Relaxed structures: SrZnGa

One point defect at a time was put into SrZnGa: Ga vacancy; Sr vacancy (16-fold site); Ar interstitial. The perfect cell has 24 atoms. Its lattice was held, and the atoms relaxed.

A neutral Ga vacancy in SrZnGa (Imm2), 24-atom cell, relaxed in r2SCAN:
23
Lattice="4.6276 -7.6652 0 4.6276 7.6652 0 -4.6276 0 7.9576" pbc="T T T"
Sr 0 -0.006 0.013
Sr 4.628 -0.039 0.036
Zn 2.498 2.325 0.871
Zn 6.757 2.325 0.871
Zn 2.322 -2.311 1.016
Zn 6.933 -2.311 1.016
Ga 4.628 5.267 2.34
Ga 4.628 -2.157 2.353
Ga 4.628 2.375 2.355
Sr 2.287 0 3.339
Sr 6.968 0 3.339
Sr 2.426 -3.897 3.878
Sr 2.201 3.768 3.878
Zn 4.628 -1.543 4.92
Zn 0 -1.617 4.954
Zn 4.628 1.585 4.963
Zn 0 1.395 5.18
Ga -2.303 -1.456 6.282
Ga 2.303 -1.456 6.282
Ga -2.344 1.458 6.309
Ga 2.344 1.458 6.309
Sr 0 3.95 7.25
Sr 0 -3.841 7.386

A neutral Ga vacancy in SrZnGa (Imm2), 24-atom cell, relaxed in PBEsol:
23
Lattice="4.5961 -7.5502 0 4.5961 7.5502 0 -4.5961 0 7.8517" pbc="T T T"
Sr 0 0.005 0.05
Sr 4.596 -0.01 0.061
Zn 2.455 2.357 0.875
Zn 6.737 2.357 0.875
Zn 2.307 -2.319 0.988
Zn 6.885 -2.319 0.988
Ga 4.596 -2.156 2.31
Ga 4.596 2.341 2.348
Ga 4.596 5.164 2.315
Sr 2.272 -0.006 3.261
Sr 6.92 -0.006 3.261
Sr 2.415 -3.842 3.855
Sr 2.181 3.709 3.855
Zn 0 -1.556 4.878
Zn 4.596 -1.461 4.863
Zn 4.596 1.507 4.893
Zn 0 1.323 5.084
Ga -2.286 -1.42 6.213
Ga 2.286 -1.42 6.213
Ga -2.337 1.422 6.233
Ga 2.337 1.422 6.233
Sr 0 3.879 7.123
Sr 0 -3.779 7.232

A neutral Sr vacancy (16-fold site) in SrZnGa (Imm2), 24-atom cell, relaxed in r2SCAN:
{"group": "Fmm2", "cell": {"a": 9.255, "b": 15.33, "c": 15.915}, "sites": [["Ga", "8c", 0, 0.0895, 0.3551], ["Ga", "8c", 0, 0.0916, 0.8566], ["Ga", "16e", 0.2479, 0.1575, 0.1046], ["Sr", "4a", 0, 0, 0.0412], ["Sr", "8b", 0.25, 0.25, 0.2914], ["Sr", "8c", 0, 0.2451, 0.5], ["Sr", "8d", 0.2442, 0, 0.7452], ["Zn", "8c", 0, 0.1448, 0.6829], ["Zn", "8c", 0, 0.1454, 0.1878], ["Zn", "16e", 0.243, 0.0994, 0.4414]]}

A neutral Sr vacancy (16-fold site) in SrZnGa (Imm2), 24-atom cell, relaxed in PBEsol:
{"group": "Fmm2", "cell": {"a": 9.192, "b": 15.1, "c": 15.703}, "sites": [["Ga", "8c", 0, 0.0893, 0.3533], ["Ga", "8c", 0, 0.0917, 0.8562], ["Ga", "16e", 0.2477, 0.1581, 0.104], ["Sr", "4a", 0, 0, 0.0429], ["Sr", "8b", 0.25, 0.25, 0.294], ["Sr", "8c", 0, 0.2448, 0.4984], ["Sr", "8d", 0.2428, 0, 0.7431], ["Zn", "8c", 0, 0.1488, 0.1884], ["Zn", "8c", 0, 0.1492, 0.6848], ["Zn", "16e", 0.2421, 0.0955, 0.442]]}

A neutral Ar interstitial in SrZnGa (Imm2), 24-atom cell, relaxed in r2SCAN:
{"group": "Fmm2", "cell": {"a": 9.255, "b": 15.33, "c": 15.915}, "sites": [["Ar", "4a", 0, 0, 0.3406], ["Ga", "8c", 0, 0.1443, 0.8539], ["Ga", "8c", 0, 0.1846, 0.3593], ["Ga", "16e", 0.2477, 0.0988, 0.104], ["Sr", "4a", 0, 0, 0.005], ["Sr", "4a", 0, 0, 0.5168], ["Sr", "8b", 0.25, 0.25, 0.2514], ["Sr", "8c", 0, 0.2494, 0.0392], ["Sr", "8d", 0.2184, 0, 0.7804], ["Zn", "8c", 0, 0.1141, 0.6856], ["Zn", "8c", 0, 0.1175, 0.1853], ["Zn", "16e", 0.248, 0.1474, 0.9369]]}

A neutral Ar interstitial in SrZnGa (Imm2), 24-atom cell, relaxed in PBEsol:
{"group": "Fmm2", "cell": {"a": 9.192, "b": 15.1, "c": 15.703}, "sites": [["Ar", "4a", 0, 0, 0.3415], ["Ga", "8c", 0, 0.1441, 0.8536], ["Ga", "8c", 0, 0.1837, 0.3583], ["Ga", "16e", 0.248, 0.098, 0.1036], ["Sr", "4a", 0, 0, 0.0049], ["Sr", "4a", 0, 0, 0.5165], ["Sr", "8b", 0.25, 0.25, 0.2502], ["Sr", "8c", 0, 0.2494, 0.0397], ["Sr", "8d", 0.2196, 0, 0.7816], ["Zn", "8c", 0, 0.1128, 0.6859], ["Zn", "8c", 0, 0.1156, 0.1858], ["Zn", "16e", 0.2483, 0.1484, 0.9372]]}
